Relaxed structures: C6H2Cl2O4

Biaxial strain was applied to C6H2Cl2O4 in the (001) plane. Positive strain is tensile. The atoms and the rest of the lattice relaxed, so that the only stress is the imposed one.

C6H2Cl2O4 (P21/c), relaxed in HSE06+D3 (VASP):
{"group": "P2_1/c", "cell": {"a": 7.631, "b": 5.448, "c": 10.415, "beta": 124.67}, "sites": [["C", "4e", 0.0931, 0.1954, 0.1103], ["C", "4e", 0.1209, 0.6678, 0.4707], ["C", "4e", 0.2257, 0.024, 0.0853], ["Cl", "4e", 0.2718, 0.6425, 0.942], ["H", "4e", 0.3473, 0.1227, 0.7583], ["O", "4e", 0.1937, 0.132, 0.7147], ["O", "4e", 0.4186, 0.0579, 0.1666]]}

C6H2Cl2O4 (P21/c), -2% biaxial strain in the (001) plane, relaxed in HSE06+D3 (VASP):
{"group": "P2_1/c", "cell": {"a": 7.473, "b": 5.336, "c": 10.476, "beta": 122.89}, "sites": [["C", "4e", 0.0904, 0.1954, 0.1102], ["C", "4e", 0.1242, 0.6707, 0.4709], ["C", "4e", 0.2264, 0.0203, 0.0856], ["Cl", "4e", 0.279, 0.6352, 0.9426], ["H", "4e", 0.3435, 0.1243, 0.7577], ["O", "4e", 0.1884, 0.1312, 0.7138], ["O", "4e", 0.4196, 0.0506, 0.1673]]}

C6H2Cl2O4 (P21/c), -2% biaxial strain in the (001) plane, relaxed in rVV10 (our DFT code):
{"group": "P2_1/c", "cell": {"a": 7.369, "b": 5.402, "c": 9.906, "beta": 121.87}, "sites": [["C", "4e", 0.0898, 0.2008, 0.1107], ["C", "4e", 0.1273, 0.6716, 0.4716], ["C", "4e", 0.2294, 0.0259, 0.0854], ["Cl", "4e", 0.2855, 0.6305, 0.9407], ["H", "4e", 0.3438, 0.1126, 0.761], ["O", "4e", 0.1854, 0.1206, 0.7164], ["O", "4e", 0.425, 0.0637, 0.1659]]}

C6H2Cl2O4 (P21/c), -2% biaxial strain in the (001) plane, relaxed in r2SCAN+D3(BJ) (our DFT code):
{"group": "P2_1/c", "cell": {"a": 7.395, "b": 5.369, "c": 9.99, "beta": 122.25}, "sites": [["C", "4e", 0.0904, 0.1996, 0.1105], ["C", "4e", 0.1255, 0.6726, 0.4715], ["C", "4e", 0.2281, 0.0237, 0.0854], ["Cl", "4e", 0.2818, 0.6297, 0.9417], ["H", "4e", 0.3438, 0.1201, 0.7589], ["O", "4e", 0.1878, 0.1244, 0.7155], ["O", "4e", 0.4216, 0.0597, 0.166]]}

C6H2Cl2O4 (P21/c), -1% biaxial strain in the (001) plane, relaxed in HSE06+D3 (VASP):
{"group": "P2_1/c", "cell": {"a": 7.55, "b": 5.391, "c": 10.452, "beta": 123.82}, "sites": [["C", "4e", 0.0916, 0.1955, 0.1102], ["C", "4e", 0.1228, 0.669, 0.4709], ["C", "4e", 0.2262, 0.0226, 0.0855], ["Cl", "4e", 0.276, 0.6394, 0.9426], ["H", "4e", 0.3453, 0.1228, 0.758], ["O", "4e", 0.1908, 0.1313, 0.7142], ["O", "4e", 0.4194, 0.0551, 0.1671]]}

C6H2Cl2O4 (P21/c), -1% biaxial strain in the (001) plane, relaxed in rVV10 (our DFT code):
{"group": "P2_1/c", "cell": {"a": 7.443, "b": 5.457, "c": 9.866, "beta": 122.83}, "sites": [["C", "4e", 0.0908, 0.201, 0.1105], ["C", "4e", 0.126, 0.67, 0.4716], ["C", "4e", 0.2291, 0.0281, 0.0851], ["Cl", "4e", 0.2827, 0.6344, 0.9406], ["H", "4e", 0.3454, 0.1111, 0.761], ["O", "4e", 0.1877, 0.1205, 0.7165], ["O", "4e", 0.4245, 0.0681, 0.1654]]}

C6H2Cl2O4 (P21/c), -1% biaxial strain in the (001) plane, relaxed in r2SCAN+D3(BJ) (our DFT code):
{"group": "P2_1/c", "cell": {"a": 7.47, "b": 5.424, "c": 9.958, "beta": 123.24}, "sites": [["C", "4e", 0.0913, 0.1999, 0.1103], ["C", "4e", 0.1244, 0.6708, 0.4716], ["C", "4e", 0.2278, 0.0261, 0.0853], ["Cl", "4e", 0.2793, 0.6343, 0.9417], ["H", "4e", 0.3454, 0.1183, 0.7591], ["O", "4e", 0.19, 0.1242, 0.7156], ["O", "4e", 0.4213, 0.0644, 0.1656]]}

C6H2Cl2O4 (P21/c), +1% biaxial strain in the (001) plane, relaxed in HSE06+D3 (VASP):
{"group": "P2_1/c", "cell": {"a": 7.705, "b": 5.5, "c": 10.376, "beta": 125.61}, "sites": [["C", "4e", 0.0943, 0.196, 0.1101], ["C", "4e", 0.1194, 0.666, 0.4706], ["C", "4e", 0.2254, 0.027, 0.0848], ["Cl", "4e", 0.2685, 0.647, 0.9413], ["H", "4e", 0.3486, 0.1195, 0.758], ["O", "4e", 0.1957, 0.1307, 0.7144], ["O", "4e", 0.4183, 0.0637, 0.1655]]}

C6H2Cl2O4 (P21/c), +1% biaxial strain in the (001) plane, relaxed in r2SCAN+D3(BJ) (our DFT code):
{"group": "P2_1/c", "cell": {"a": 7.622, "b": 5.533, "c": 9.926, "beta": 125.09}, "sites": [["C", "4e", 0.0936, 0.1995, 0.1101], ["C", "4e", 0.1214, 0.6675, 0.4713], ["C", "4e", 0.2269, 0.0298, 0.0845], ["Cl", "4e", 0.2724, 0.6423, 0.9405], ["H", "4e", 0.3484, 0.1169, 0.759], ["O", "4e", 0.1947, 0.1255, 0.716], ["O", "4e", 0.4199, 0.0719, 0.1639]]}

C6H2Cl2O4 (P21/c), +2% biaxial strain in the (001) plane, relaxed in HSE06+D3 (VASP):
{"group": "P2_1/c", "cell": {"a": 7.783, "b": 5.554, "c": 10.407, "beta": 126.57}, "sites": [["C", "4e", 0.0948, 0.1962, 0.1094], ["C", "4e", 0.1184, 0.6637, 0.4707], ["C", "4e", 0.2251, 0.0297, 0.0844], ["Cl", "4e", 0.2663, 0.6523, 0.9414], ["H", "4e", 0.3494, 0.1181, 0.7574], ["O", "4e", 0.197, 0.1303, 0.7136], ["O", "4e", 0.4179, 0.0684, 0.165]]}

C6H2Cl2O4 (P21/c), +2% biaxial strain in the (001) plane, relaxed in rVV10 (our DFT code):
{"group": "P2_1/c", "cell": {"a": 7.668, "b": 5.623, "c": 9.798, "beta": 125.56}, "sites": [["C", "4e", 0.0941, 0.2008, 0.1098], ["C", "4e", 0.1214, 0.6654, 0.4712], ["C", "4e", 0.2275, 0.0333, 0.0837], ["Cl", "4e", 0.2724, 0.6459, 0.9389], ["H", "4e", 0.35, 0.1093, 0.7607], ["O", "4e", 0.1947, 0.1215, 0.7164], ["O", "4e", 0.4219, 0.0777, 0.1627]]}

C6H2Cl2O4 (P21/c), +2% biaxial strain in the (001) plane, relaxed in r2SCAN+D3(BJ) (our DFT code):
{"group": "P2_1/c", "cell": {"a": 7.697, "b": 5.588, "c": 9.927, "beta": 125.95}, "sites": [["C", "4e", 0.0944, 0.1995, 0.1095], ["C", "4e", 0.12, 0.6658, 0.4714], ["C", "4e", 0.2264, 0.0318, 0.0838], ["Cl", "4e", 0.2693, 0.6463, 0.9403], ["H", "4e", 0.3495, 0.1167, 0.7584], ["O", "4e", 0.1965, 0.1256, 0.7153], ["O", "4e", 0.4189, 0.0752, 0.1627]]}

C6H2Cl2O4 (P21/c), +2% biaxial strain in the (001) plane, other dimensions held, relaxed in HSE06+D3 (VASP):
{"group": "P2_1/c", "cell": {"a": 7.781, "b": 5.554, "c": 10.475, "beta": 125.17}, "sites": [["C", "4e", 0.0949, 0.1929, 0.1094], ["C", "4e", 0.1162, 0.668, 0.4704], ["C", "4e", 0.2227, 0.0217, 0.0841], ["Cl", "4e", 0.2621, 0.6428, 0.9416], ["H", "4e", 0.3484, 0.1322, 0.7559], ["O", "4e", 0.1977, 0.1373, 0.7134], ["O", "4e", 0.4133, 0.0534, 0.1643]]}

C6H2Cl2O4 (P21/c), +2% biaxial strain in the (001) plane, other dimensions held, relaxed in rVV10 (our DFT code):
{"group": "P2_1/c", "cell": {"a": 7.67, "b": 5.623, "c": 9.896, "beta": 124.3}, "sites": [["C", "4e", 0.0945, 0.1971, 0.1103], ["C", "4e", 0.1192, 0.6679, 0.4702], ["C", "4e", 0.2258, 0.0261, 0.0838], ["Cl", "4e", 0.2687, 0.6401, 0.9379], ["H", "4e", 0.3493, 0.122, 0.7594], ["O", "4e", 0.1955, 0.1283, 0.7165], ["O", "4e", 0.4187, 0.0637, 0.1634]]}

C6H2Cl2O4 (P21/c), +2% biaxial strain in the (001) plane, other dimensions held, relaxed in r2SCAN+D3(BJ) (our DFT code):
{"group": "P2_1/c", "cell": {"a": 7.698, "b": 5.588, "c": 9.993, "beta": 124.65}, "sites": [["C", "4e", 0.0947, 0.1956, 0.1104], ["C", "4e", 0.1178, 0.6684, 0.4703], ["C", "4e", 0.2245, 0.0243, 0.0842], ["Cl", "4e", 0.2657, 0.6405, 0.9391], ["H", "4e", 0.3485, 0.1301, 0.7579], ["O", "4e", 0.1972, 0.1328, 0.7162], ["O", "4e", 0.4153, 0.0608, 0.1637]]}
